Relaxed structures: SnGe5

One point defect at a time was put into SnGe5: Ge vacancy (site 3 of 10); Ge vacancy (site 7 of 10); Ge-on-Sn antisite (site 1 of 2). The perfect cell has 48 atoms. Its lattice was held, and the atoms relaxed.

SnGe5 (P3m1), relaxed in r2SCAN+rVV10+SOC:
{"group": "P3m1", "cell": {"a": 4.091, "c": 20.298}, "sites": [["Ge", "1a", 0, 0, 0.0341], ["Ge", "1a", 0, 0, 0.155], ["Ge", "1a", 0, 0, 0.3542], ["Ge", "1a", 0, 0, 0.4759], ["Ge", "1a", 0, 0, 0.6752], ["Ge", "1c", "2/3", "1/3", 0.1937], ["Ge", "1c", "2/3", "1/3", 0.3154], ["Ge", "1c", "2/3", "1/3", 0.5147], ["Ge", "1c", "2/3", "1/3", 0.6366], ["Ge", "1c", "2/3", "1/3", 0.8552], ["Sn", "1a", 0, 0, 0.8056], ["Sn", "1c", "2/3", "1/3", 0.9843]]}

A neutral Ge vacancy (site 7 of 10) in SnGe5 (P3m1), 48-atom cell, spin-polarized, relaxed in r2SCAN:
{"group": "P3m1", "cell": {"a": 8.217, "c": 20.382}, "sites": [["Ge", "1a", 0, 0, 0.1935], ["Ge", "1a", 0, 0, 0.3146], ["Ge", "1a", 0, 0, 0.5148], ["Ge", "1a", 0, 0, 0.6365], ["Ge", "1a", 0, 0, 0.8562], ["Ge", "1c", "2/3", "1/3", 0.0344], ["Ge", "1c", "2/3", "1/3", 0.1552], ["Ge", "1c", "2/3", "1/3", 0.3731], ["Ge", "1c", "2/3", "1/3", 0.6725], ["Ge", "3d", 0.0018, 0.5009, 0.6332], ["Ge", "3d", 0.0125, 0.5062, 0.5111], ["Ge", "3d", 0.1644, 0.3288, 0.4723], ["Ge", "3d", 0.1668, 0.3335, 0.674], ["Ge", "3d", 0.1671, 0.3342, 0.157], ["Ge", "3d", 0.1672, 0.3343, 0.3517], ["Ge", "3d", 0.1674, 0.3348, 0.0356], ["Ge", "3d", 0.5, 0.0001, 0.8547], ["Ge", "3d", 0.5014, 0.0028, 0.1961], ["Ge", "3d", 0.5046, 0.0093, 0.3189], ["Sn", "1a", 0, 0, 0.9863], ["Sn", "1c", "2/3", "1/3", 0.8042], ["Sn", "3d", 0.0002, 0.5001, 0.9845], ["Sn", "3d", 0.1661, 0.3322, 0.8053]]}

A neutral Ge vacancy (site 7 of 10) in SnGe5 (P3m1), 48-atom cell, spin-polarized, relaxed in PBEsol:
{"group": "P3m1", "cell": {"a": 8.212, "c": 20.337}, "sites": [["Ge", "1a", 0, 0, 0.1942], ["Ge", "1a", 0, 0, 0.3159], ["Ge", "1a", 0, 0, 0.5123], ["Ge", "1a", 0, 0, 0.6346], ["Ge", "1a", 0, 0, 0.8547], ["Ge", "1c", "2/3", "1/3", 0.0337], ["Ge", "1c", "2/3", "1/3", 0.1555], ["Ge", "1c", "2/3", "1/3", 0.3773], ["Ge", "1c", "2/3", "1/3", 0.6737], ["Ge", "3d", 0.0018, 0.5009, 0.8541], ["Ge", "3d", 0.1662, 0.3325, 0.3544], ["Ge", "3d", 0.1671, 0.3342, 0.4756], ["Ge", "3d", 0.1673, 0.3346, 0.6709], ["Ge", "3d", 0.1674, 0.3348, 0.1588], ["Ge", "3d", 0.1674, 0.3348, 0.0363], ["Ge", "3d", 0.5015, 0.003, 0.6305], ["Ge", "3d", 0.5023, 0.0046, 0.1976], ["Ge", "3d", 0.5039, 0.0078, 0.3216], ["Ge", "3d", 0.5092, 0.0184, 0.5063], ["Sn", "1a", 0, 0, 0.9863], ["Sn", "1c", "2/3", "1/3", 0.805], ["Sn", "3d", 0.0015, 0.5007, 0.9844], ["Sn", "3d", 0.1663, 0.3325, 0.803]]}

A neutral Ge-on-Sn antisite (site 1 of 2) in SnGe5 (P3m1), 48-atom cell, relaxed in r2SCAN:
{"group": "P3m1", "cell": {"a": 8.217, "c": 20.382}, "sites": [["Ge", "1a", 0, 0, 0.1931], ["Ge", "1a", 0, 0, 0.3154], ["Ge", "1a", 0, 0, 0.515], ["Ge", "1a", 0, 0, 0.6366], ["Ge", "1a", 0, 0, 0.8554], ["Ge", "1c", "2/3", "1/3", 0.0347], ["Ge", "1c", "2/3", "1/3", 0.1554], ["Ge", "1c", "2/3", "1/3", 0.3542], ["Ge", "1c", "2/3", "1/3", 0.476], ["Ge", "1c", "2/3", "1/3", 0.6819], ["Ge", "1c", "2/3", "1/3", 0.8065], ["Ge", "3d", 0.0006, 0.5003, 0.3156], ["Ge", "3d", 0.0007, 0.5004, 0.1936], ["Ge", "3d", 0.1665, 0.3329, 0.6756], ["Ge", "3d", 0.1667, 0.3334, 0.3549], ["Ge", "3d", 0.1669, 0.3338, 0.4769], ["Ge", "3d", 0.1669, 0.3339, 0.1538], ["Ge", "3d", 0.1677, 0.3354, 0.0324], ["Ge", "3d", 0.5008, 0.0016, 0.5161], ["Ge", "3d", 0.5011, 0.0022, 0.6385], ["Ge", "3d", 0.507, 0.014, 0.8519], ["Sn", "1a", 0, 0, 0.9843], ["Sn", "3d", 0.1663, 0.3326, 0.8058], ["Sn", "3d", 0.5016, 0.0033, 0.9822]]}

A neutral Ge-on-Sn antisite (site 1 of 2) in SnGe5 (P3m1), 48-atom cell, relaxed in PBEsol:
{"group": "P3m1", "cell": {"a": 8.212, "c": 20.337}, "sites": [["Ge", "1a", 0, 0, 0.193], ["Ge", "1a", 0, 0, 0.3156], ["Ge", "1a", 0, 0, 0.5149], ["Ge", "1a", 0, 0, 0.6368], ["Ge", "1a", 0, 0, 0.8554], ["Ge", "1c", "2/3", "1/3", 0.0349], ["Ge", "1c", "2/3", "1/3", 0.1558], ["Ge", "1c", "2/3", "1/3", 0.354], ["Ge", "1c", "2/3", "1/3", 0.476], ["Ge", "1c", "2/3", "1/3", 0.6818], ["Ge", "1c", "2/3", "1/3", 0.8063], ["Ge", "3d", 0.0007, 0.5004, 0.3158], ["Ge", "3d", 0.0009, 0.5005, 0.1937], ["Ge", "3d", 0.1665, 0.333, 0.6754], ["Ge", "3d", 0.1667, 0.3333, 0.3549], ["Ge", "3d", 0.1669, 0.3338, 0.4771], ["Ge", "3d", 0.167, 0.3339, 0.1538], ["Ge", "3d", 0.1679, 0.3358, 0.0323], ["Ge", "3d", 0.5008, 0.0017, 0.516], ["Ge", "3d", 0.5012, 0.0023, 0.6385], ["Ge", "3d", 0.5071, 0.0141, 0.8518], ["Sn", "1a", 0, 0, 0.9844], ["Sn", "3d", 0.1664, 0.3327, 0.8057], ["Sn", "3d", 0.5018, 0.0037, 0.982]]}

A neutral Ge-on-Sn antisite (site 1 of 2) in SnGe5 (P3m1), 48-atom cell, relaxed in r2SCAN+rVV10+SOC:
{"group": "P3m1", "cell": {"a": 8.183, "c": 20.298}, "sites": [["Ge", "1a", 0, 0, 0.193], ["Ge", "1a", 0, 0, 0.3154], ["Ge", "1a", 0, 0, 0.515], ["Ge", "1a", 0, 0, 0.6367], ["Ge", "1a", 0, 0, 0.8555], ["Ge", "1c", "2/3", "1/3", 0.0347], ["Ge", "1c", "2/3", "1/3", 0.1554], ["Ge", "1c", "2/3", "1/3", 0.3541], ["Ge", "1c", "2/3", "1/3", 0.476], ["Ge", "1c", "2/3", "1/3", 0.682], ["Ge", "1c", "2/3", "1/3", 0.8065], ["Ge", "3d", 0.0006, 0.5003, 0.3155], ["Ge", "3d", 0.0007, 0.5004, 0.1936], ["Ge", "3d", 0.1665, 0.3329, 0.6756], ["Ge", "3d", 0.1667, 0.3334, 0.3549], ["Ge", "3d", 0.1669, 0.3338, 0.4769], ["Ge", "3d", 0.1669, 0.3339, 0.1538], ["Ge", "3d", 0.1677, 0.3355, 0.0324], ["Ge", "3d", 0.5008, 0.0016, 0.5161], ["Ge", "3d", 0.5011, 0.0023, 0.6386], ["Ge", "3d", 0.507, 0.014, 0.8519], ["Sn", "1a", 0, 0, 0.9843], ["Sn", "3d", 0.1664, 0.3327, 0.8057], ["Sn", "3d", 0.5016, 0.0033, 0.9821]]}
